Relaxed structures: MnFeCo3Ni3

Biaxial strain was applied to MnFeCo3Ni3 in the (001) plane. Positive strain is tensile. Indices refer to the conventional cell of the ordered crystal (Cccm). On the tetragonal axes of the simpler crystal in which Ni and Co aren't told apart, (001) is of the type {001}. The atoms and the rest of the lattice relaxed, so that the only stress is the imposed one.

MnFeCo3Ni3 (Cccm), spin-polarized, relaxed in r2SCAN:
{"group": "Cccm", "cell": {"a": 6.89, "b": 7.224, "c": 7.187}, "sites": [["Co", "4f", 0.25, 0.25, 0.5], ["Co", "8h", 0, 0.2441, 0.25], ["Fe", "4c", 0, 0, 0], ["Mn", "4d", 0, 0.5, 0], ["Ni", "4e", 0.25, 0.25, 0], ["Ni", "8g", 0.2496, 0, 0.25]]}

MnFeCo3Ni3 (Cccm), -2% biaxial strain in the (001) plane, spin-polarized, relaxed in r2SCAN:
{"group": "Cccm", "cell": {"a": 6.753, "b": 7.08, "c": 7.377}, "sites": [["Co", "4f", 0.25, 0.25, 0.5], ["Co", "8h", 0, 0.2442, 0.25], ["Fe", "4c", 0, 0, 0], ["Mn", "4d", 0, 0.5, 0], ["Ni", "4e", 0.25, 0.25, 0], ["Ni", "8g", 0.2493, 0.5, 0.25]]}

MnFeCo3Ni3 (Cccm), -2% biaxial strain in the (001) plane, spin-polarized, relaxed in PBEsol:
{"group": "Cccm", "cell": {"a": 6.818, "b": 6.862, "c": 7.112}, "sites": [["Co", "4e", 0.25, 0.25, 0], ["Co", "8g", 0.249, 0, 0.25], ["Fe", "4c", 0, 0, 0], ["Mn", "4d", 0, 0.5, 0], ["Ni", "4f", 0.25, 0.25, 0.5], ["Ni", "8h", 0, 0.2493, 0.25]]}

MnFeCo3Ni3 (Cccm), -1% biaxial strain in the (001) plane, spin-polarized, relaxed in r2SCAN:
{"group": "Cccm", "cell": {"a": 6.822, "b": 7.152, "c": 7.289}, "sites": [["Co", "4e", 0.25, 0.25, 0], ["Co", "8h", 0, 0.2442, 0.25], ["Fe", "4c", 0, 0, 0], ["Mn", "4d", 0, 0.5, 0], ["Ni", "4f", 0.25, 0.25, 0.5], ["Ni", "8g", 0.25, 0, 0.25]]}

MnFeCo3Ni3 (Cccm), -1% biaxial strain in the (001) plane, spin-polarized, relaxed in PBEsol:
{"group": "Cccm", "cell": {"a": 6.888, "b": 6.932, "c": 7.033}, "sites": [["Co", "4e", 0.25, 0.25, 0], ["Co", "8g", 0.2487, 0, 0.25], ["Fe", "4c", 0, 0, 0], ["Mn", "4d", 0, 0.5, 0], ["Ni", "4f", 0.25, 0.25, 0.5], ["Ni", "8h", 0, 0.2493, 0.25]]}

MnFeCo3Ni3 (Cccm), +1% biaxial strain in the (001) plane, spin-polarized, relaxed in r2SCAN:
{"group": "Cccm", "cell": {"a": 6.959, "b": 7.297, "c": 7.076}, "sites": [["Co", "4f", 0.25, 0.25, 0.5], ["Co", "8h", 0, 0.244, 0.25], ["Fe", "4c", 0, 0, 0], ["Mn", "4d", 0, 0.5, 0], ["Ni", "4e", 0.25, 0.25, 0], ["Ni", "8g", 0.2491, 0, 0.25]]}

MnFeCo3Ni3 (Cccm), +1% biaxial strain in the (001) plane, spin-polarized, relaxed in PBEsol:
{"group": "Cccm", "cell": {"a": 7.027, "b": 7.072, "c": 6.865}, "sites": [["Co", "4e", 0.25, 0.25, 0], ["Co", "8g", 0.2482, 0, 0.25], ["Fe", "4c", 0, 0, 0], ["Mn", "4d", 0, 0.5, 0], ["Ni", "4f", 0.25, 0.25, 0.5], ["Ni", "8h", 0, 0.2492, 0.25]]}

MnFeCo3Ni3 (Cccm), +2% biaxial strain in the (001) plane, spin-polarized, relaxed in r2SCAN:
{"group": "Cccm", "cell": {"a": 7.028, "b": 7.369, "c": 6.959}, "sites": [["Co", "4f", 0.25, 0.25, 0.5], ["Co", "8h", 0, 0.2438, 0.25], ["Fe", "4c", 0, 0, 0], ["Mn", "4d", 0, 0.5, 0], ["Ni", "4e", 0.25, 0.25, 0], ["Ni", "8g", 0.2486, 0, 0.25]]}

MnFeCo3Ni3 (Cccm), +2% biaxial strain in the (001) plane, spin-polarized, relaxed in PBEsol:
{"group": "Cccm", "cell": {"a": 7.097, "b": 7.142, "c": 6.781}, "sites": [["Co", "4e", 0.25, 0.25, 0], ["Co", "8g", 0.2478, 0, 0.25], ["Fe", "4c", 0, 0, 0], ["Mn", "4d", 0, 0.5, 0], ["Ni", "4f", 0.25, 0.25, 0.5], ["Ni", "8h", 0, 0.2492, 0.25]]}

MnFeCo3Ni3 (Cccm), +2% biaxial strain in the (001) plane, other dimensions held, spin-polarized, relaxed in r2SCAN:
{"group": "Cccm", "cell": {"a": 7.028, "b": 7.369, "c": 7.186}, "sites": [["Co", "4f", 0.25, 0.25, 0.5], ["Co", "8h", 0, 0.2437, 0.25], ["Fe", "4c", 0, 0, 0], ["Mn", "4d", 0, 0.5, 0], ["Ni", "4e", 0.25, 0.25, 0], ["Ni", "8g", 0.2489, 0, 0.25]]}

MnFeCo3Ni3 (Cccm), +2% biaxial strain in the (001) plane, other dimensions held, spin-polarized, relaxed in PBEsol:
{"group": "Cccm", "cell": {"a": 7.097, "b": 7.142, "c": 6.951}, "sites": [["Co", "4e", 0.25, 0.25, 0], ["Co", "8g", 0.2469, 0, 0.25], ["Fe", "4c", 0, 0, 0], ["Mn", "4d", 0, 0.5, 0], ["Ni", "4f", 0.25, 0.25, 0.5], ["Ni", "8h", 0, 0.2493, 0.25]]}
